Relaxed structures: La2W2O9

In La2W2O9, one W atom in 4 (5-fold site) was replaced by Ge, As or Se. All runs used one cell of 26 atoms, in which the atoms and the lattice relaxed.

Ge substituting for W (5-fold site) in La2W2O9 (P-1), 1 in 4, spin-polarized, relaxed in HSE06:
26
Lattice="-7.0807 0.0408 -0.0266 -0.8236 -2.3389 -6.8025 -0.5564 -7.2046 0.0519" pbc="T T T"
O -5.634 -8.17 -6.505
O -6.347 -3.53 -6.195
O -2.326 -5.895 -6.1
W -3.312 -4.381 -5.402
O -8.135 -8.301 -5.317
La -3.507 -7.824 -5.051
La -7.182 -5.816 -5.019
W -6.167 -2.128 -5.03
O -4.168 -2.805 -4.868
O -4.583 -5.518 -4.835
O -1.866 -4.031 -4.392
O -5.873 -7.845 -4.059
O -6.57 -2.95 -3.512
O -1.884 -6.489 -3.29
O -2.683 -1.511 -2.845
O -6.574 -5.377 -2.242
W -2.285 -7.375 -1.797
O -3.823 -3.929 -1.803
La -1.45 -3.638 -1.792
La -4.971 -1.739 -1.798
O -4.34 -6.724 -1.725
O -0.316 -1.218 -1.574
Ge -5.061 -5.058 -1.319
O -6.204 -3.724 -0.701
O -2.094 -6.052 -0.583
O -2.635 -1.508 -0.348

Ge substituting for W (5-fold site) in La2W2O9 (P-1), 1 in 4, spin-polarized, relaxed in r2SCAN:
26
Lattice="-7.0996 0.0447 -0.0209 -0.819 -2.3282 -6.792 -0.5538 -7.1826 0.0557" pbc="T T T"
O -5.655 -8.132 -6.468
O -6.362 -3.528 -6.194
O -2.319 -5.859 -6.084
W -3.311 -4.349 -5.387
O -8.164 -8.268 -5.305
La -3.51 -7.787 -5.034
La -7.172 -5.767 -4.977
W -6.191 -2.118 -5.028
O -4.587 -5.492 -4.807
O -4.192 -2.781 -4.83
O -1.857 -3.97 -4.386
O -5.903 -7.796 -4.031
O -6.584 -2.956 -3.504
O -1.878 -6.441 -3.284
O -2.66 -1.527 -2.849
O -6.59 -5.393 -2.232
W -2.28 -7.349 -1.792
O -4.324 -6.715 -1.76
O -3.831 -3.93 -1.801
La -1.445 -3.66 -1.794
La -4.974 -1.739 -1.805
O -0.31 -1.219 -1.557
Ge -5.071 -5.072 -1.323
O -6.213 -3.721 -0.693
O -2.098 -6.012 -0.575
O -2.66 -1.477 -0.342

As substituting for W (5-fold site) in La2W2O9 (P-1), 1 in 4, spin-polarized, relaxed in HSE06:
26
Lattice="-7.0395 0.0297 0.0482 -0.7504 -2.4323 -6.7969 -0.5658 -7.2184 -0.0341" pbc="T T T"
O -5.591 -8.296 -6.665
O -2.254 -5.944 -6.151
O -6.278 -3.61 -6.091
W -3.221 -4.466 -5.391
O -8.028 -8.366 -5.317
La -3.424 -7.921 -5.113
La -7.027 -5.905 -4.879
O -4.081 -2.874 -4.87
W -6.065 -2.205 -4.948
O -4.476 -5.605 -4.818
O -1.792 -4.104 -4.367
O -5.741 -7.941 -4.122
O -1.887 -6.593 -3.364
O -6.48 -2.968 -3.409
O -2.668 -1.567 -2.801
O -6.52 -5.467 -2.35
O -3.907 -4.036 -1.869
W -2.277 -7.448 -1.849
O -4.329 -6.695 -1.821
La -1.334 -3.79 -1.806
La -4.934 -1.719 -1.7
O -0.306 -1.276 -1.531
As -5.196 -5.037 -1.369
O -2.057 -6.076 -0.672
O -6.076 -3.71 -0.572
O -2.678 -1.454 -0.33

As substituting for W (5-fold site) in La2W2O9 (P-1), 1 in 4, spin-polarized, relaxed in PBEsol:
26
Lattice="-6.9996 0.0191 0.038 -0.7595 -2.4212 -6.7735 -0.5732 -7.1619 -0.0423" pbc="T T T"
O -5.578 -8.211 -6.58
O -2.242 -5.912 -6.14
O -6.256 -3.613 -6.098
W -3.208 -4.441 -5.376
O -8.023 -8.298 -5.325
La -3.425 -7.855 -5.091
La -7.001 -5.865 -4.89
W -6.045 -2.202 -4.946
O -4.469 -5.578 -4.776
O -4.074 -2.844 -4.841
O -1.76 -4.051 -4.365
O -5.743 -7.866 -4.1
O -1.887 -6.529 -3.381
O -6.452 -2.973 -3.389
O -2.655 -1.592 -2.812
O -6.512 -5.468 -2.369
W -2.298 -7.38 -1.854
O -3.863 -4.009 -1.899
O -4.309 -6.678 -1.837
La -1.333 -3.752 -1.817
La -4.919 -1.722 -1.715
O -0.321 -1.296 -1.507
As -5.149 -5.047 -1.401
O -2.058 -6.006 -0.668
O -6.043 -3.699 -0.593
O -2.696 -1.448 -0.341

As substituting for W (5-fold site) in La2W2O9 (P-1), 1 in 4, spin-polarized, relaxed in r2SCAN:
26
Lattice="-7.0566 0.0261 0.0421 -0.7594 -2.4273 -6.8078 -0.5707 -7.1987 -0.0361" pbc="T T T"
O -5.613 -8.269 -6.658
O -2.262 -5.929 -6.162
O -6.303 -3.615 -6.114
W -3.235 -4.451 -5.403
O -8.063 -8.34 -5.336
La -3.439 -7.903 -5.118
W -6.094 -2.208 -4.959
La -7.042 -5.874 -4.902
O -4.115 -2.866 -4.863
O -4.492 -5.595 -4.811
O -1.793 -4.055 -4.395
O -5.777 -7.915 -4.127
O -1.891 -6.546 -3.368
O -6.508 -2.987 -3.417
O -2.664 -1.577 -2.813
O -6.538 -5.491 -2.359
W -2.291 -7.418 -1.857
O -3.911 -4.032 -1.893
O -4.329 -6.687 -1.839
La -1.346 -3.788 -1.817
La -4.954 -1.713 -1.713
O -0.317 -1.283 -1.524
As -5.198 -5.049 -1.392
O -2.064 -6.048 -0.666
O -6.086 -3.714 -0.587
O -2.704 -1.444 -0.331

Se substituting for W (5-fold site) in La2W2O9 (P-1), 1 in 4, relaxed in HSE06:
26
Lattice="-7.1727 -0.056 -0.3002 -1.1346 -2.4368 -7.3155 -0.6646 -6.8666 -0.1836" pbc="T T T"
O -6.139 -7.612 -7.204
O -6.754 -3.476 -6.948
O -2.649 -6.003 -6.781
W -3.675 -4.494 -6.263
O -8.562 -8.086 -5.934
La -7.502 -5.749 -5.887
La -3.871 -7.904 -5.75
O -4.626 -2.947 -5.66
O -4.894 -5.599 -5.507
O -2.247 -3.819 -5.451
W -6.541 -2.368 -5.5
O -6.307 -7.894 -4.655
O -7.075 -3.512 -4.26
O -1.821 -5.878 -3.496
O -2.834 -1.313 -3.221
W -2.485 -7.022 -2.302
O -6.623 -5.543 -2.209
O -4.105 -3.815 -2.196
O -4.398 -6.301 -2.112
La -5.168 -1.378 -2.083
La -1.352 -3.772 -1.896
O -0.483 -1.344 -1.915
Se -5.252 -4.846 -1.531
O -6.251 -3.422 -1.089
O -2.203 -5.933 -0.853
O -2.818 -1.64 -0.688

Se substituting for W (5-fold site) in La2W2O9 (P-1), 1 in 4, relaxed in PBEsol (doubtful: it relaxed to a cell whose proportions differ from the given one's by over 8%):
26
Lattice="-7.0164 -0.005 -0.0364 -0.8426 -2.36 -6.8812 -0.5998 -7.0342 -0.0286" pbc="T T T"
O -5.738 -7.792 -6.578
O -2.305 -5.854 -6.268
O -6.322 -3.514 -6.304
W -3.28 -4.372 -5.553
O -8.15 -8.178 -5.39
La -3.523 -7.738 -5.157
La -7.064 -5.833 -5.162
O -4.175 -2.78 -5.002
W -6.134 -2.209 -5.029
O -4.543 -5.488 -4.902
O -1.847 -3.923 -4.56
O -5.896 -7.769 -4.123
O -6.537 -3.11 -3.548
O -1.84 -6.309 -3.378
O -2.676 -1.557 -2.886
O -6.53 -5.53 -2.2
O -4.314 -6.511 -1.951
O -3.943 -3.955 -1.953
W -2.355 -7.21 -1.914
La -1.36 -3.68 -1.865
La -4.981 -1.601 -1.815
O -0.374 -1.303 -1.575
Se -5.146 -5.016 -1.364
O -6.092 -3.579 -0.762
O -2.121 -5.904 -0.654
O -2.719 -1.474 -0.407

Se substituting for W (5-fold site) in La2W2O9 (P-1), 1 in 4, relaxed in r2SCAN:
26
Lattice="-7.0811 -0.0132 -0.0548 -0.8708 -2.3717 -6.9585 -0.6135 -7.034 -0.0417" pbc="T T T"
O -5.806 -7.802 -6.688
O -6.412 -3.512 -6.392
O -2.358 -5.872 -6.345
W -3.343 -4.39 -5.652
O -8.233 -8.191 -5.459
La -7.145 -5.831 -5.258
La -3.576 -7.786 -5.239
O -4.263 -2.809 -5.082
W -6.217 -2.238 -5.089
O -4.599 -5.51 -4.99
O -1.916 -3.894 -4.683
O -5.989 -7.804 -4.194
O -6.637 -3.175 -3.643
O -1.847 -6.259 -3.381
O -2.696 -1.536 -2.922
O -6.563 -5.571 -2.179
W -2.382 -7.205 -1.96
O -4.339 -6.497 -1.971
O -3.997 -3.961 -1.974
La -1.377 -3.715 -1.883
La -5.037 -1.569 -1.845
O -0.397 -1.306 -1.618
Se -5.187 -5.017 -1.376
O -6.143 -3.582 -0.799
O -2.138 -5.932 -0.671
O -2.753 -1.484 -0.421
